Relaxed structures: Mg2HgZnS4

Hydrostatic pressure was applied to Mg2HgZnS4. The atoms and the lattice relaxed at each pressure.

Mg2HgZnS4 (P3m1), relaxed in WC (GPAW):
{"group": "P3m1", "cell": {"a": 3.983, "c": 13.067}, "sites": [["Hg", "1b", "1/3", "2/3", 0.2598], ["Mg", "1a", 0, 0, 0.9935], ["Mg", "1c", "2/3", "1/3", 0.7445], ["S", "1a", 0, 0, 0.1803], ["S", "1a", 0, 0, 0.6825], ["S", "1b", "1/3", "2/3", 0.4533], ["S", "1c", "2/3", "1/3", 0.9313], ["Zn", "1a", 0, 0, 0.5046]]}

Mg2HgZnS4 (P3m1), relaxed in OFR2 (VASP):
{"group": "P3m1", "cell": {"a": 3.97, "c": 13.059}, "sites": [["Hg", "1b", "1/3", "2/3", 0.26], ["Mg", "1a", 0, 0, 0.9926], ["Mg", "1c", "2/3", "1/3", 0.745], ["S", "1a", 0, 0, 0.1783], ["S", "1a", 0, 0, 0.6837], ["S", "1b", "1/3", "2/3", 0.4537], ["S", "1c", "2/3", "1/3", 0.931], ["Zn", "1a", 0, 0, 0.5055]]}

Mg2HgZnS4 (P3m1), at 1 GPa, relaxed in r2SCAN (our DFT code):
{"group": "P3m1", "cell": {"a": 3.973, "c": 13.063}, "sites": [["Hg", "1b", "1/3", "2/3", 0.2599], ["Mg", "1a", 0, 0, 0.9931], ["Mg", "1c", "2/3", "1/3", 0.7451], ["S", "1a", 0, 0, 0.179], ["S", "1a", 0, 0, 0.6834], ["S", "1b", "1/3", "2/3", 0.4531], ["S", "1c", "2/3", "1/3", 0.9312], ["Zn", "1a", 0, 0, 0.5051]]}

Mg2HgZnS4 (P3m1), at 1 GPa, relaxed in PBEsol (our DFT code):
{"group": "P3m1", "cell": {"a": 3.957, "c": 12.982}, "sites": [["Hg", "1b", "1/3", "2/3", 0.2597], ["Mg", "1a", 0, 0, 0.994], ["Mg", "1c", "2/3", "1/3", 0.7447], ["S", "1a", 0, 0, 0.1809], ["S", "1a", 0, 0, 0.6824], ["S", "1b", "1/3", "2/3", 0.4527], ["S", "1c", "2/3", "1/3", 0.9316], ["Zn", "1a", 0, 0, 0.504]]}

Mg2HgZnS4 (P3m1), at 1 GPa, relaxed in WC (GPAW):
{"group": "P3m1", "cell": {"a": 3.96, "c": 13.009}, "sites": [["Hg", "1b", "1/3", "2/3", 0.2602], ["Mg", "1a", 0, 0, 0.9934], ["Mg", "1c", "2/3", "1/3", 0.7446], ["S", "1a", 0, 0, 0.1799], ["S", "1a", 0, 0, 0.6825], ["S", "1b", "1/3", "2/3", 0.4535], ["S", "1c", "2/3", "1/3", 0.9312], ["Zn", "1a", 0, 0, 0.5046]]}

Mg2HgZnS4 (P3m1), at 1 GPa, relaxed in OFR2 (VASP):
{"group": "P3m1", "cell": {"a": 3.948, "c": 13.006}, "sites": [["Hg", "1b", "1/3", "2/3", 0.2604], ["Mg", "1a", 0, 0, 0.9926], ["Mg", "1c", "2/3", "1/3", 0.7451], ["S", "1a", 0, 0, 0.178], ["S", "1a", 0, 0, 0.6837], ["S", "1b", "1/3", "2/3", 0.4538], ["S", "1c", "2/3", "1/3", 0.9309], ["Zn", "1a", 0, 0, 0.5055]]}

Mg2HgZnS4 (P3m1), at 1 GPa, relaxed in HISS (our DFT code):
{"group": "P3m1", "cell": {"a": 3.968, "c": 12.987}, "sites": [["Hg", "1b", "1/3", "2/3", 0.2584], ["Mg", "1a", 0, 0, 0.9938], ["Mg", "1c", "2/3", "1/3", 0.7453], ["S", "1a", 0, 0, 0.1806], ["S", "1a", 0, 0, 0.6837], ["S", "1b", "1/3", "2/3", 0.4517], ["S", "1c", "2/3", "1/3", 0.9321], ["Zn", "1a", 0, 0, 0.5044]]}

Mg2HgZnS4 (P3m1), at 1 GPa, relaxed in HSE06 (our DFT code):
{"group": "P3m1", "cell": {"a": 3.987, "c": 13.037}, "sites": [["Hg", "1b", "1/3", "2/3", 0.2581], ["Mg", "1a", 0, 0, 0.9932], ["Mg", "1c", "2/3", "1/3", 0.7456], ["S", "1a", 0, 0, 0.1798], ["S", "1a", 0, 0, 0.6846], ["S", "1b", "1/3", "2/3", 0.4519], ["S", "1c", "2/3", "1/3", 0.9322], ["Zn", "1a", 0, 0, 0.5048]]}

Mg2HgZnS4 (P3m1), at 1 GPa, relaxed in LDA (CP2K):
{"group": "P3m1", "cell": {"a": 3.936, "c": 12.927}, "sites": [["Hg", "1b", "1/3", "2/3", 0.2602], ["Mg", "1a", 0, 0, 0.9949], ["Mg", "1c", "2/3", "1/3", 0.7444], ["S", "1a", 0, 0, 0.1826], ["S", "1a", 0, 0, 0.6807], ["S", "1b", "1/3", "2/3", 0.4529], ["S", "1c", "2/3", "1/3", 0.9315], ["Zn", "1a", 0, 0, 0.5029]]}

Mg2HgZnS4 (P3m1), at 2 GPa, relaxed in r2SCAN (our DFT code):
{"group": "P3m1", "cell": {"a": 3.952, "c": 13.01}, "sites": [["Hg", "1b", "1/3", "2/3", 0.2603], ["Mg", "1a", 0, 0, 0.993], ["Mg", "1c", "2/3", "1/3", 0.7452], ["S", "1a", 0, 0, 0.1787], ["S", "1a", 0, 0, 0.6834], ["S", "1b", "1/3", "2/3", 0.4533], ["S", "1c", "2/3", "1/3", 0.9311], ["Zn", "1a", 0, 0, 0.5051]]}

Mg2HgZnS4 (P3m1), at 2 GPa, relaxed in PBEsol (our DFT code):
{"group": "P3m1", "cell": {"a": 3.937, "c": 12.928}, "sites": [["Hg", "1b", "1/3", "2/3", 0.2601], ["Mg", "1a", 0, 0, 0.9939], ["Mg", "1c", "2/3", "1/3", 0.7447], ["S", "1a", 0, 0, 0.1806], ["S", "1a", 0, 0, 0.6824], ["S", "1b", "1/3", "2/3", 0.4529], ["S", "1c", "2/3", "1/3", 0.9315], ["Zn", "1a", 0, 0, 0.504]]}

Mg2HgZnS4 (P3m1), at 2 GPa, relaxed in WC (GPAW):
{"group": "P3m1", "cell": {"a": 3.939, "c": 12.957}, "sites": [["Hg", "1b", "1/3", "2/3", 0.2606], ["Mg", "1a", 0, 0, 0.9933], ["Mg", "1c", "2/3", "1/3", 0.7447], ["S", "1a", 0, 0, 0.1796], ["S", "1a", 0, 0, 0.6825], ["S", "1b", "1/3", "2/3", 0.4537], ["S", "1c", "2/3", "1/3", 0.9311], ["Zn", "1a", 0, 0, 0.5046]]}

Mg2HgZnS4 (P3m1), at 2 GPa, relaxed in OFR2 (VASP):
{"group": "P3m1", "cell": {"a": 3.928, "c": 12.956}, "sites": [["Hg", "1b", "1/3", "2/3", 0.2608], ["Mg", "1a", 0, 0, 0.9926], ["Mg", "1c", "2/3", "1/3", 0.7452], ["S", "1a", 0, 0, 0.1777], ["S", "1a", 0, 0, 0.6836], ["S", "1b", "1/3", "2/3", 0.4539], ["S", "1c", "2/3", "1/3", 0.9308], ["Zn", "1a", 0, 0, 0.5054]]}

Mg2HgZnS4 (P3m1), at 2 GPa, relaxed in HISS (our DFT code):
{"group": "P3m1", "cell": {"a": 3.949, "c": 12.935}, "sites": [["Hg", "1b", "1/3", "2/3", 0.2586], ["Mg", "1a", 0, 0, 0.9937], ["Mg", "1c", "2/3", "1/3", 0.7454], ["S", "1a", 0, 0, 0.1802], ["S", "1a", 0, 0, 0.6838], ["S", "1b", "1/3", "2/3", 0.4518], ["S", "1c", "2/3", "1/3", 0.9321], ["Zn", "1a", 0, 0, 0.5044]]}

Mg2HgZnS4 (P3m1), at 2 GPa, relaxed in HSE06 (our DFT code):
{"group": "P3m1", "cell": {"a": 3.966, "c": 12.981}, "sites": [["Hg", "1b", "1/3", "2/3", 0.2584], ["Mg", "1a", 0, 0, 0.993], ["Mg", "1c", "2/3", "1/3", 0.7457], ["S", "1a", 0, 0, 0.1795], ["S", "1a", 0, 0, 0.6846], ["S", "1b", "1/3", "2/3", 0.452], ["S", "1c", "2/3", "1/3", 0.9321], ["Zn", "1a", 0, 0, 0.5048]]}

Mg2HgZnS4 (P3m1), at 2 GPa, relaxed in LDA (CP2K):
{"group": "P3m1", "cell": {"a": 3.917, "c": 12.872}, "sites": [["Hg", "1b", "1/3", "2/3", 0.2605], ["Mg", "1a", 0, 0, 0.9947], ["Mg", "1c", "2/3", "1/3", 0.7442], ["S", "1a", 0, 0, 0.1823], ["S", "1a", 0, 0, 0.6807], ["S", "1b", "1/3", "2/3", 0.4532], ["S", "1c", "2/3", "1/3", 0.9313], ["Zn", "1a", 0, 0, 0.503]]}

Mg2HgZnS4 (P3m1), at 4 GPa, relaxed in r2SCAN (our DFT code):
{"group": "P3m1", "cell": {"a": 3.914, "c": 12.917}, "sites": [["Hg", "1b", "1/3", "2/3", 0.261], ["Mg", "1a", 0, 0, 0.9929], ["Mg", "1c", "2/3", "1/3", 0.7454], ["S", "1a", 0, 0, 0.178], ["S", "1a", 0, 0, 0.6833], ["S", "1b", "1/3", "2/3", 0.4535], ["S", "1c", "2/3", "1/3", 0.9309], ["Zn", "1a", 0, 0, 0.5051]]}

Mg2HgZnS4 (P3m1), at 4 GPa, relaxed in PBEsol (our DFT code):
{"group": "P3m1", "cell": {"a": 3.898, "c": 12.833}, "sites": [["Hg", "1b", "1/3", "2/3", 0.2608], ["Mg", "1a", 0, 0, 0.9937], ["Mg", "1c", "2/3", "1/3", 0.7449], ["S", "1a", 0, 0, 0.1799], ["S", "1a", 0, 0, 0.6823], ["S", "1b", "1/3", "2/3", 0.4532], ["S", "1c", "2/3", "1/3", 0.9312], ["Zn", "1a", 0, 0, 0.5039]]}

Mg2HgZnS4 (P3m1), at 4 GPa, relaxed in WC (GPAW):
{"group": "P3m1", "cell": {"a": 3.9, "c": 12.864}, "sites": [["Hg", "1b", "1/3", "2/3", 0.2613], ["Mg", "1a", 0, 0, 0.9932], ["Mg", "1c", "2/3", "1/3", 0.7449], ["S", "1a", 0, 0, 0.1788], ["S", "1a", 0, 0, 0.6825], ["S", "1b", "1/3", "2/3", 0.454], ["S", "1c", "2/3", "1/3", 0.9308], ["Zn", "1a", 0, 0, 0.5045]]}

Mg2HgZnS4 (P3m1), at 4 GPa, relaxed in r2SCAN+D3(BJ) (our DFT code):
{"group": "P3m1", "cell": {"a": 3.893, "c": 12.87}, "sites": [["Hg", "1b", "1/3", "2/3", 0.2614], ["Mg", "1a", 0, 0, 0.9928], ["Mg", "1c", "2/3", "1/3", 0.7454], ["S", "1a", 0, 0, 0.1777], ["S", "1a", 0, 0, 0.6833], ["S", "1b", "1/3", "2/3", 0.4536], ["S", "1c", "2/3", "1/3", 0.9307], ["Zn", "1a", 0, 0, 0.5051]]}

Mg2HgZnS4 (P3m1), at 4 GPa, relaxed in OFR2 (VASP):
{"group": "P3m1", "cell": {"a": 3.89, "c": 12.865}, "sites": [["Hg", "1b", "1/3", "2/3", 0.2615], ["Mg", "1a", 0, 0, 0.9924], ["Mg", "1c", "2/3", "1/3", 0.7454], ["S", "1a", 0, 0, 0.1771], ["S", "1a", 0, 0, 0.6835], ["S", "1b", "1/3", "2/3", 0.4542], ["S", "1c", "2/3", "1/3", 0.9305], ["Zn", "1a", 0, 0, 0.5053]]}

Mg2HgZnS4 (P3m1), at 4 GPa, relaxed in HISS (our DFT code):
{"group": "P3m1", "cell": {"a": 3.913, "c": 12.839}, "sites": [["Hg", "1b", "1/3", "2/3", 0.2592], ["Mg", "1a", 0, 0, 0.9934], ["Mg", "1c", "2/3", "1/3", 0.7455], ["S", "1a", 0, 0, 0.1796], ["S", "1a", 0, 0, 0.6838], ["S", "1b", "1/3", "2/3", 0.4521], ["S", "1c", "2/3", "1/3", 0.9319], ["Zn", "1a", 0, 0, 0.5044]]}

Mg2HgZnS4 (P3m1), at 4 GPa, relaxed in HSE06 (our DFT code):
{"group": "P3m1", "cell": {"a": 3.928, "c": 12.879}, "sites": [["Hg", "1b", "1/3", "2/3", 0.2589], ["Mg", "1a", 0, 0, 0.9928], ["Mg", "1c", "2/3", "1/3", 0.7458], ["S", "1a", 0, 0, 0.1789], ["S", "1a", 0, 0, 0.6846], ["S", "1b", "1/3", "2/3", 0.4524], ["S", "1c", "2/3", "1/3", 0.9319], ["Zn", "1a", 0, 0, 0.5048]]}

Mg2HgZnS4 (P3m1), at 4 GPa, relaxed in LDA (CP2K):
{"group": "P3m1", "cell": {"a": 3.88, "c": 12.78}, "sites": [["Hg", "1b", "1/3", "2/3", 0.2611], ["Mg", "1a", 0, 0, 0.9946], ["Mg", "1c", "2/3", "1/3", 0.7444], ["S", "1a", 0, 0, 0.1816], ["S", "1a", 0, 0, 0.6808], ["S", "1b", "1/3", "2/3", 0.4535], ["S", "1c", "2/3", "1/3", 0.9311], ["Zn", "1a", 0, 0, 0.5029]]}
